Relaxed structures: InSe

In InSe, every Se atom was replaced by S or Te. Each began in the structure of InSe, and the atoms and the lattice relaxed within its symmetry.

InSe (P-6m2), relaxed in revPBE+D3(BJ) (CP2K):
{"group": "P-6m2", "cell": {"a": 4.026, "c": 16.423}, "sites": [["In", "2g", 0, 0, 0.4151], ["In", "2h", "1/3", "2/3", 0.0849], ["Se", "2h", "1/3", "2/3", 0.3363], ["Se", "2i", "2/3", "1/3", 0.1639]]}

InS (P-6m2), relaxed in PBE+D3(BJ) (VASP):
{"group": "P-6m2", "cell": {"a": 3.88, "c": 16.066}, "sites": [["In", "2g", 0, 0, 0.413], ["In", "2h", "1/3", "2/3", 0.087], ["S", "2h", "1/3", "2/3", 0.3394], ["S", "2i", "2/3", "1/3", 0.1606]]}

InTe (P-6m2), relaxed in PBE+D3(BJ) (VASP):
{"group": "P-6m2", "cell": {"a": 4.323, "c": 17.392}, "sites": [["In", "2g", 0, 0, 0.4198], ["In", "2h", "1/3", "2/3", 0.0802], ["Te", "2h", "1/3", "2/3", 0.3395], ["Te", "2i", "2/3", "1/3", 0.1608]]}

InTe (P-6m2), relaxed in LDA (Quantum ESPRESSO):
{"group": "P-6m2", "cell": {"a": 4.258, "c": 17.024}, "sites": [["In", "2g", 0, 0, 0.4197], ["In", "2h", "1/3", "2/3", 0.0803], ["Te", "2h", "1/3", "2/3", 0.3389], ["Te", "2i", "2/3", "1/3", 0.1614]]}

InTe (P-6m2), relaxed in r2SCAN+D4 (VASP):
{"group": "P-6m2", "cell": {"a": 4.325, "c": 17.93}, "sites": [["In", "2g", 0, 0, 0.4223], ["In", "2h", "1/3", "2/3", 0.0777], ["Te", "2h", "1/3", "2/3", 0.3457], ["Te", "2i", "2/3", "1/3", 0.1544]]}

InS (P-6m2), held on the lattice of InSe, relaxed in PBE+D3(BJ) (VASP):
{"group": "P-6m2", "cell": {"a": 4.038, "c": 16.615}, "sites": [["In", "2g", 0, 0, 0.4149], ["In", "2h", "1/3", "2/3", 0.0851], ["S", "2h", "1/3", "2/3", 0.3483], ["S", "2i", "2/3", "1/3", 0.1516]]}
